Relaxed structures: C20H14N2S6

Hydrostatic pressure was applied to C20H14N2S6. The atoms and the lattice relaxed at each pressure.

C20H14N2S6 (P21/c), relaxed in r2SCAN+D3(BJ):
{"group": "P2_1/c", "cell": {"a": 11.902, "b": 4.674, "c": 18.097, "beta": 104.68}, "sites": [["C", "4e", 0.0439, 0.5886, 0.9955], ["C", "4e", 0.0709, 0.6454, 0.923], ["C", "4e", 0.2095, 0.5729, 0.5049], ["C", "4e", 0.2101, 0.5834, 0.3672], ["C", "4e", 0.2488, 0.5568, 0.773], ["C", "4e", 0.284, 0.6888, 0.8442], ["C", "4e", 0.3182, 0.1487, 0.251], ["C", "4e", 0.3904, 0.6132, 0.8931], ["C", "4e", 0.4235, 0.2256, 0.3005], ["C", "4e", 0.4594, 0.0937, 0.3713], ["H", "4e", 0.1359, 0.53, 0.3203], ["H", "4e", 0.166, 0.6139, 0.7349], ["H", "4e", 0.2605, 0.1097, 0.886], ["H", "4e", 0.2901, 0.2495, 0.1954], ["H", "4e", 0.4194, 0.7182, 0.9481], ["H", "4e", 0.4585, 0.654, 0.0903], ["H", "4e", 0.4775, 0.1125, 0.784], ["N", "4e", 0.1636, 0.6704, 0.432], ["S", "4e", 0.0009, 0.0143, 0.6601], ["S", "4e", 0.137, 0.7229, 0.5689], ["S", "4e", 0.3172, 0.1513, 0.0346]]}

C20H14N2S6 (P21/c), relaxed in rVV10:
{"group": "P2_1/c", "cell": {"a": 11.973, "b": 4.663, "c": 18.064, "beta": 105.12}, "sites": [["C", "4e", 0.0441, 0.5888, 0.9955], ["C", "4e", 0.0707, 0.647, 0.9227], ["C", "4e", 0.2108, 0.5799, 0.3668], ["C", "4e", 0.2111, 0.571, 0.5059], ["C", "4e", 0.2491, 0.5578, 0.7717], ["C", "4e", 0.2847, 0.6907, 0.8437], ["C", "4e", 0.3187, 0.1483, 0.2494], ["C", "4e", 0.3916, 0.6142, 0.8933], ["C", "4e", 0.4247, 0.2254, 0.2995], ["C", "4e", 0.4607, 0.0936, 0.3713], ["H", "4e", 0.1362, 0.525, 0.3192], ["H", "4e", 0.1658, 0.6148, 0.7332], ["H", "4e", 0.2614, 0.1147, 0.8861], ["H", "4e", 0.2905, 0.249, 0.1931], ["H", "4e", 0.421, 0.7195, 0.949], ["H", "4e", 0.4568, 0.6551, 0.0898], ["H", "4e", 0.4788, 0.1121, 0.7828], ["N", "4e", 0.1642, 0.668, 0.4321], ["S", "4e", 0.0022, 0.0161, 0.662], ["S", "4e", 0.1385, 0.7233, 0.5705], ["S", "4e", 0.32, 0.1537, 0.0366]]}

C20H14N2S6 (P21/c), relaxed in r2SCAN+D3(BJ)-ATM:
{"group": "P2_1/c", "cell": {"a": 11.926, "b": 4.7, "c": 18.173, "beta": 104.56}, "sites": [["C", "4e", 0.0438, 0.5882, 0.9955], ["C", "4e", 0.0709, 0.6439, 0.9232], ["C", "4e", 0.2087, 0.5745, 0.5044], ["C", "4e", 0.2097, 0.5864, 0.3674], ["C", "4e", 0.2488, 0.5563, 0.7735], ["C", "4e", 0.2836, 0.6873, 0.8444], ["C", "4e", 0.3182, 0.1478, 0.2516], ["C", "4e", 0.3897, 0.6123, 0.8931], ["C", "4e", 0.4232, 0.2241, 0.3008], ["C", "4e", 0.4587, 0.0931, 0.3714], ["H", "4e", 0.1357, 0.5338, 0.3207], ["H", "4e", 0.1663, 0.6129, 0.7357], ["H", "4e", 0.2598, 0.1059, 0.8859], ["H", "4e", 0.2904, 0.2479, 0.1963], ["H", "4e", 0.4184, 0.7165, 0.9478], ["H", "4e", 0.4594, 0.6527, 0.0905], ["H", "4e", 0.4772, 0.1151, 0.7844], ["N", "4e", 0.1633, 0.6725, 0.432], ["S", "4e", 0.0004, 0.0121, 0.6594], ["S", "4e", 0.1363, 0.723, 0.5683], ["S", "4e", 0.3159, 0.1492, 0.0338]]}

C20H14N2S6 (P21/c), relaxed in HSE06+D3(BJ):
{"group": "P2_1/c", "cell": {"a": 11.929, "b": 4.675, "c": 18.055, "beta": 104.6}, "sites": [["C", "4e", 0.0437, 0.5878, 0.9957], ["C", "4e", 0.0709, 0.6442, 0.923], ["C", "4e", 0.2086, 0.577, 0.5049], ["C", "4e", 0.2097, 0.5873, 0.3678], ["C", "4e", 0.2489, 0.5566, 0.7732], ["C", "4e", 0.2836, 0.6868, 0.8445], ["C", "4e", 0.3184, 0.1464, 0.2508], ["C", "4e", 0.3896, 0.6114, 0.8932], ["C", "4e", 0.4233, 0.2227, 0.3], ["C", "4e", 0.4586, 0.093, 0.3711], ["H", "4e", 0.136, 0.5336, 0.3207], ["H", "4e", 0.1664, 0.6135, 0.7352], ["H", "4e", 0.2598, 0.1061, 0.8864], ["H", "4e", 0.2907, 0.2455, 0.1949], ["H", "4e", 0.4184, 0.7153, 0.9483], ["H", "4e", 0.4594, 0.653, 0.0907], ["H", "4e", 0.4774, 0.117, 0.7831], ["N", "4e", 0.1634, 0.6741, 0.4322], ["S", "4e", 0.0007, 0.0139, 0.6598], ["S", "4e", 0.1366, 0.7249, 0.5688], ["S", "4e", 0.3159, 0.1458, 0.0345]]}

C20H14N2S6 (P21/c), at 1.5 GPa, relaxed in r2SCAN+D3(BJ):
{"group": "P2_1/c", "cell": {"a": 11.786, "b": 4.476, "c": 17.631, "beta": 105.79}, "sites": [["C", "4e", 0.0449, 0.5906, 0.9959], ["C", "4e", 0.0714, 0.647, 0.9217], ["C", "4e", 0.2122, 0.5752, 0.3656], ["C", "4e", 0.2134, 0.562, 0.5068], ["C", "4e", 0.2471, 0.5432, 0.7696], ["C", "4e", 0.2853, 0.6847, 0.8424], ["C", "4e", 0.3163, 0.1728, 0.2474], ["C", "4e", 0.3942, 0.6076, 0.893], ["C", "4e", 0.4243, 0.249, 0.7984], ["C", "4e", 0.4628, 0.1102, 0.371], ["H", "4e", 0.1368, 0.5162, 0.3169], ["H", "4e", 0.1619, 0.5999, 0.7307], ["H", "4e", 0.2648, 0.1238, 0.8855], ["H", "4e", 0.2857, 0.2179, 0.6907], ["H", "4e", 0.4253, 0.72, 0.9492], ["H", "4e", 0.4533, 0.6733, 0.0894], ["H", "4e", 0.478, 0.0779, 0.7821], ["N", "4e", 0.1658, 0.6636, 0.4316], ["S", "4e", 0.0027, 0.011, 0.6644], ["S", "4e", 0.1405, 0.7154, 0.5721], ["S", "4e", 0.3236, 0.1694, 0.0377]]}

C20H14N2S6 (P21/c), at 1.5 GPa, relaxed in rVV10:
{"group": "P2_1/c", "cell": {"a": 11.889, "b": 4.47, "c": 17.665, "beta": 105.98}, "sites": [["C", "4e", 0.0449, 0.5906, 0.9958], ["C", "4e", 0.0709, 0.6495, 0.9215], ["C", "4e", 0.2125, 0.5711, 0.3655], ["C", "4e", 0.2147, 0.5617, 0.5077], ["C", "4e", 0.2472, 0.546, 0.7688], ["C", "4e", 0.2855, 0.688, 0.8421], ["C", "4e", 0.3166, 0.1698, 0.2461], ["C", "4e", 0.3945, 0.6102, 0.8929], ["C", "4e", 0.4248, 0.2479, 0.2973], ["C", "4e", 0.4632, 0.1077, 0.3706], ["H", "4e", 0.1371, 0.5103, 0.3165], ["H", "4e", 0.1618, 0.6021, 0.7298], ["H", "4e", 0.265, 0.1294, 0.8859], ["H", "4e", 0.2862, 0.2212, 0.689], ["H", "4e", 0.4258, 0.7226, 0.9496], ["H", "4e", 0.4529, 0.6719, 0.0896], ["H", "4e", 0.4787, 0.0813, 0.7807], ["N", "4e", 0.1661, 0.6613, 0.4318], ["S", "4e", 0.0041, 0.0155, 0.6657], ["S", "4e", 0.1419, 0.7179, 0.5733], ["S", "4e", 0.326, 0.1688, 0.0393]]}

C20H14N2S6 (P21/c), at 1.5 GPa, relaxed in r2SCAN+D3(BJ)-ATM:
{"group": "P2_1/c", "cell": {"a": 11.798, "b": 4.493, "c": 17.669, "beta": 105.69}, "sites": [["C", "4e", 0.0448, 0.5903, 0.9958], ["C", "4e", 0.0715, 0.6462, 0.9218], ["C", "4e", 0.2121, 0.577, 0.3656], ["C", "4e", 0.213, 0.5631, 0.5065], ["C", "4e", 0.2474, 0.5431, 0.7698], ["C", "4e", 0.2853, 0.684, 0.8425], ["C", "4e", 0.3167, 0.172, 0.2477], ["C", "4e", 0.394, 0.6073, 0.8929], ["C", "4e", 0.4244, 0.2499, 0.2987], ["C", "4e", 0.4627, 0.1096, 0.3711], ["H", "4e", 0.1368, 0.5187, 0.317], ["H", "4e", 0.1624, 0.5996, 0.731], ["H", "4e", 0.2644, 0.1216, 0.8854], ["H", "4e", 0.2864, 0.2193, 0.6911], ["H", "4e", 0.4249, 0.7193, 0.9491], ["H", "4e", 0.4536, 0.6721, 0.0895], ["H", "4e", 0.4782, 0.0798, 0.7824], ["N", "4e", 0.1657, 0.665, 0.4316], ["S", "4e", 0.0024, 0.0101, 0.664], ["S", "4e", 0.1401, 0.7156, 0.5718], ["S", "4e", 0.3229, 0.168, 0.0372]]}

C20H14N2S6 (P21/c), at 1.5 GPa, relaxed in HSE06+D3(BJ):
{"group": "P2_1/c", "cell": {"a": 11.799, "b": 4.461, "c": 17.569, "beta": 105.73}, "sites": [["C", "4e", 0.0447, 0.5901, 0.996], ["C", "4e", 0.0715, 0.6458, 0.9215], ["C", "4e", 0.2121, 0.5782, 0.3659], ["C", "4e", 0.213, 0.5649, 0.5068], ["C", "4e", 0.2476, 0.5423, 0.7695], ["C", "4e", 0.2853, 0.6827, 0.8425], ["C", "4e", 0.317, 0.172, 0.247], ["C", "4e", 0.3938, 0.6056, 0.893], ["C", "4e", 0.4246, 0.2498, 0.2979], ["C", "4e", 0.4625, 0.1106, 0.3708], ["H", "4e", 0.1371, 0.519, 0.317], ["H", "4e", 0.1626, 0.5991, 0.7306], ["H", "4e", 0.2644, 0.122, 0.8856], ["H", "4e", 0.287, 0.22, 0.6899], ["H", "4e", 0.4247, 0.7175, 0.9495], ["H", "4e", 0.4536, 0.6736, 0.0897], ["H", "4e", 0.4787, 0.0808, 0.7812], ["N", "4e", 0.1658, 0.6666, 0.4317], ["S", "4e", 0.0023, 0.0096, 0.6642], ["S", "4e", 0.1403, 0.7163, 0.5721], ["S", "4e", 0.3228, 0.1656, 0.0375]]}

C20H14N2S6 (P21/c), at 3 GPa, relaxed in r2SCAN+D3(BJ):
{"group": "P2_1/c", "cell": {"a": 11.75, "b": 4.339, "c": 17.374, "beta": 106.29}, "sites": [["C", "4e", 0.0455, 0.5921, 0.9964], ["C", "4e", 0.0716, 0.6498, 0.9213], ["C", "4e", 0.2131, 0.5667, 0.3651], ["C", "4e", 0.2158, 0.5547, 0.5085], ["C", "4e", 0.2467, 0.5397, 0.7678], ["C", "4e", 0.2859, 0.6858, 0.8418], ["C", "4e", 0.3157, 0.1826, 0.2452], ["C", "4e", 0.3955, 0.6064, 0.8933], ["C", "4e", 0.4246, 0.2371, 0.7971], ["C", "4e", 0.4638, 0.1184, 0.371], ["H", "4e", 0.1373, 0.5039, 0.3156], ["H", "4e", 0.1604, 0.5969, 0.7287], ["H", "4e", 0.2665, 0.137, 0.886], ["H", "4e", 0.2843, 0.2037, 0.6877], ["H", "4e", 0.4273, 0.7225, 0.9505], ["H", "4e", 0.4519, 0.6852, 0.0887], ["H", "4e", 0.4783, 0.0603, 0.7808], ["N", "4e", 0.167, 0.6574, 0.4319], ["S", "4e", 0.0033, 0.013, 0.6666], ["S", "4e", 0.1427, 0.712, 0.5745], ["S", "4e", 0.3274, 0.1808, 0.0401]]}

C20H14N2S6 (P21/c), at 3 GPa, relaxed in HSE06+D3(BJ):
{"group": "P2_1/c", "cell": {"a": 11.714, "b": 4.336, "c": 17.308, "beta": 106.25}, "sites": [["C", "4e", 0.0453, 0.5919, 0.9963], ["C", "4e", 0.0716, 0.6494, 0.9208], ["C", "4e", 0.2131, 0.5686, 0.3653], ["C", "4e", 0.2151, 0.5562, 0.5081], ["C", "4e", 0.2466, 0.539, 0.7676], ["C", "4e", 0.2859, 0.6845, 0.8417], ["C", "4e", 0.3157, 0.1823, 0.2447], ["C", "4e", 0.3955, 0.6048, 0.8931], ["C", "4e", 0.4247, 0.2374, 0.7966], ["C", "4e", 0.464, 0.119, 0.3706], ["H", "4e", 0.1373, 0.5053, 0.3155], ["H", "4e", 0.1602, 0.5966, 0.7283], ["H", "4e", 0.2668, 0.1354, 0.8859], ["H", "4e", 0.2844, 0.2048, 0.687], ["H", "4e", 0.4275, 0.7206, 0.9505], ["H", "4e", 0.4515, 0.6859, 0.089], ["H", "4e", 0.4785, 0.0616, 0.78], ["N", "4e", 0.1668, 0.6589, 0.4316], ["S", "4e", 0.0036, 0.0113, 0.6667], ["S", "4e", 0.1423, 0.712, 0.5742], ["S", "4e", 0.3266, 0.179, 0.0394]]}

C20H14N2S6 (P21/c), at 4.5 GPa, relaxed in r2SCAN+D3(BJ):
{"group": "P2_1/c", "cell": {"a": 11.725, "b": 4.239, "c": 17.18, "beta": 106.74}, "sites": [["C", "4e", 0.0459, 0.5931, 0.9965], ["C", "4e", 0.0718, 0.651, 0.9207], ["C", "4e", 0.214, 0.5603, 0.3652], ["C", "4e", 0.2173, 0.5505, 0.5098], ["C", "4e", 0.2458, 0.5369, 0.7669], ["C", "4e", 0.2864, 0.687, 0.8416], ["C", "4e", 0.3145, 0.1905, 0.2438], ["C", "4e", 0.3967, 0.606, 0.8938], ["C", "4e", 0.4243, 0.2279, 0.7963], ["C", "4e", 0.4645, 0.1243, 0.3711], ["H", "4e", 0.1379, 0.0057, 0.815], ["H", "4e", 0.1584, 0.5935, 0.7277], ["H", "4e", 0.2682, 0.1466, 0.8868], ["H", "4e", 0.2821, 0.1918, 0.6858], ["H", "4e", 0.4293, 0.7252, 0.9517], ["H", "4e", 0.4509, 0.6941, 0.0881], ["H", "4e", 0.4777, 0.0465, 0.7798], ["N", "4e", 0.1679, 0.654, 0.4322], ["S", "4e", 0.0044, 0.0122, 0.6684], ["S", "4e", 0.1437, 0.709, 0.5761], ["S", "4e", 0.33, 0.1882, 0.0415]]}

C20H14N2S6 (P21/c), at 4.5 GPa, relaxed in rVV10:
{"group": "P2_1/c", "cell": {"a": 11.844, "b": 4.235, "c": 17.257, "beta": 106.85}, "sites": [["C", "4e", 0.0458, 0.5926, 0.9962], ["C", "4e", 0.0717, 0.6515, 0.9206], ["C", "4e", 0.2143, 0.5583, 0.3651], ["C", "4e", 0.218, 0.5504, 0.5102], ["C", "4e", 0.2467, 0.5374, 0.7664], ["C", "4e", 0.2867, 0.6882, 0.8414], ["C", "4e", 0.3158, 0.189, 0.2431], ["C", "4e", 0.3968, 0.6071, 0.8938], ["C", "4e", 0.4255, 0.2298, 0.7958], ["C", "4e", 0.4649, 0.1231, 0.3711], ["H", "4e", 0.1382, 0.0086, 0.8147], ["H", "4e", 0.1594, 0.5934, 0.7271], ["H", "4e", 0.268, 0.1505, 0.887], ["H", "4e", 0.284, 0.1933, 0.6849], ["H", "4e", 0.4291, 0.7262, 0.9521], ["H", "4e", 0.4509, 0.6941, 0.0877], ["H", "4e", 0.4791, 0.0483, 0.7793], ["N", "4e", 0.1681, 0.6534, 0.4322], ["S", "4e", 0.0048, 0.0132, 0.6694], ["S", "4e", 0.1445, 0.7113, 0.5768], ["S", "4e", 0.3316, 0.1878, 0.0426]]}

C20H14N2S6 (P21/c), at 4.5 GPa, relaxed in HSE06+D3(BJ):
{"group": "P2_1/c", "cell": {"a": 11.675, "b": 4.236, "c": 17.11, "beta": 106.68}, "sites": [["C", "4e", 0.0457, 0.5931, 0.9966], ["C", "4e", 0.0718, 0.6509, 0.9205], ["C", "4e", 0.2139, 0.5622, 0.3651], ["C", "4e", 0.2166, 0.5503, 0.5095], ["C", "4e", 0.2456, 0.5352, 0.7665], ["C", "4e", 0.2862, 0.685, 0.8413], ["C", "4e", 0.3146, 0.1909, 0.2432], ["C", "4e", 0.3967, 0.6037, 0.8934], ["C", "4e", 0.4245, 0.2275, 0.7957], ["C", "4e", 0.4647, 0.1258, 0.3706], ["H", "4e", 0.1378, 0.0047, 0.8146], ["H", "4e", 0.1581, 0.5926, 0.7272], ["H", "4e", 0.2685, 0.1451, 0.8865], ["H", "4e", 0.2821, 0.192, 0.685], ["H", "4e", 0.4295, 0.7227, 0.9515], ["H", "4e", 0.4503, 0.6955, 0.0886], ["H", "4e", 0.4782, 0.047, 0.7789], ["N", "4e", 0.1676, 0.6545, 0.4319], ["S", "4e", 0.0042, 0.011, 0.6684], ["S", "4e", 0.1435, 0.7085, 0.576], ["S", "4e", 0.3291, 0.1886, 0.0412]]}
